Relaxed structures: ZnSiN2

In ZnSiN2, every Zn atom was replaced by Mg or Cd. Each began in the structure of ZnSiN2, and the atoms and the lattice relaxed within its symmetry.

CdSiN2 (P3m1), relaxed in PBEsol (VASP):
{"group": "P3m1", "cell": {"a": 3.118, "c": 5.738}, "sites": [["Cd", "1c", "2/3", "1/3", 0.0122], ["N", "1a", 0, 0, 0.8069], ["N", "1c", "2/3", "1/3", 0.4084], ["Si", "1a", 0, 0, 0.5226]]}

CdSiN2 (P3m1), held on the lattice of ZnSiN2, relaxed in PBEsol (VASP):
{"group": "P3m1", "cell": {"a": 3.044, "c": 5.21}, "sites": [["Cd", "1c", "2/3", "1/3", 0.0148], ["N", "1a", 0, 0, 0.8137], ["N", "1c", "2/3", "1/3", 0.4109], ["Si", "1a", 0, 0, 0.5105]]}
